Relaxed structures: SnGe

Biaxial strain was applied to SnGe in the (0001) plane. Positive strain is tensile. The atoms and the rest of the lattice relaxed, so that the only stress is the imposed one.

SnGe (P-3m1), relaxed in BEEF-vdW (VASP):
{"group": "P-3m1", "cell": {"a": 4.411, "c": 7.369}, "sites": [["Ge", "2d", "1/3", "2/3", 0.5494], ["Sn", "2d", "1/3", "2/3", 0.9188]]}

SnGe (P-3m1), -0.8% biaxial strain in the (0001) plane, relaxed in r2SCAN (VASP):
{"group": "P-3m1", "cell": {"a": 4.277, "c": 7.236}, "sites": [["Ge", "2d", "1/3", "2/3", 0.5506], ["Sn", "2d", "1/3", "2/3", 0.9176]]}

SnGe (P-3m1), -0.8% biaxial strain in the (0001) plane, relaxed in PBEsol (Quantum ESPRESSO):
{"group": "P-3m1", "cell": {"a": 4.254, "c": 7.247}, "sites": [["Ge", "2d", "1/3", "2/3", 0.5497], ["Sn", "2d", "1/3", "2/3", 0.9157]]}

SnGe (P-3m1), -0.8% biaxial strain in the (0001) plane, relaxed in BEEF-vdW (VASP):
{"group": "P-3m1", "cell": {"a": 4.376, "c": 7.398}, "sites": [["Ge", "2d", "1/3", "2/3", 0.55], ["Sn", "2d", "1/3", "2/3", 0.9176]]}

SnGe (P-3m1), +0.8% biaxial strain in the (0001) plane, relaxed in r2SCAN (VASP):
{"group": "P-3m1", "cell": {"a": 4.346, "c": 7.18}, "sites": [["Ge", "2d", "1/3", "2/3", 0.5498], ["Sn", "2d", "1/3", "2/3", 0.9204]]}

SnGe (P-3m1), +0.8% biaxial strain in the (0001) plane, relaxed in PBEsol (Quantum ESPRESSO):
{"group": "P-3m1", "cell": {"a": 4.323, "c": 7.182}, "sites": [["Ge", "2d", "1/3", "2/3", 0.5485], ["Sn", "2d", "1/3", "2/3", 0.9184]]}

SnGe (P-3m1), +0.8% biaxial strain in the (0001) plane, relaxed in BEEF-vdW (VASP):
{"group": "P-3m1", "cell": {"a": 4.446, "c": 7.341}, "sites": [["Ge", "2d", "1/3", "2/3", 0.5488], ["Sn", "2d", "1/3", "2/3", 0.92]]}

SnGe (P-3m1), +1.6% biaxial strain in the (0001) plane, relaxed in r2SCAN (VASP):
{"group": "P-3m1", "cell": {"a": 4.381, "c": 7.156}, "sites": [["Ge", "2d", "1/3", "2/3", 0.5493], ["Sn", "2d", "1/3", "2/3", 0.9217]]}

SnGe (P-3m1), +1.6% biaxial strain in the (0001) plane, relaxed in PBEsol (Quantum ESPRESSO):
{"group": "P-3m1", "cell": {"a": 4.357, "c": 7.15}, "sites": [["Ge", "2d", "1/3", "2/3", 0.5477], ["Sn", "2d", "1/3", "2/3", 0.9197]]}

SnGe (P-3m1), +1.6% biaxial strain in the (0001) plane, relaxed in BEEF-vdW (VASP):
{"group": "P-3m1", "cell": {"a": 4.482, "c": 7.315}, "sites": [["Ge", "2d", "1/3", "2/3", 0.5483], ["Sn", "2d", "1/3", "2/3", 0.9212]]}

SnGe (P-3m1), +1.6% biaxial strain in the (0001) plane, other dimensions held, relaxed in r2SCAN (VASP):
{"group": "P-3m1", "cell": {"a": 4.381, "c": 7.208}, "sites": [["Ge", "2d", "1/3", "2/3", 0.55], ["Sn", "2d", "1/3", "2/3", 0.9213]]}

SnGe (P-3m1), +1.6% biaxial strain in the (0001) plane, other dimensions held, relaxed in PBEsol (Quantum ESPRESSO):
{"group": "P-3m1", "cell": {"a": 4.357, "c": 7.214}, "sites": [["Ge", "2d", "1/3", "2/3", 0.5487], ["Sn", "2d", "1/3", "2/3", 0.9192]]}

SnGe (P-3m1), +1.6% biaxial strain in the (0001) plane, other dimensions held, relaxed in BEEF-vdW (VASP):
{"group": "P-3m1", "cell": {"a": 4.482, "c": 7.368}, "sites": [["Ge", "2d", "1/3", "2/3", 0.5489], ["Sn", "2d", "1/3", "2/3", 0.9208]]}
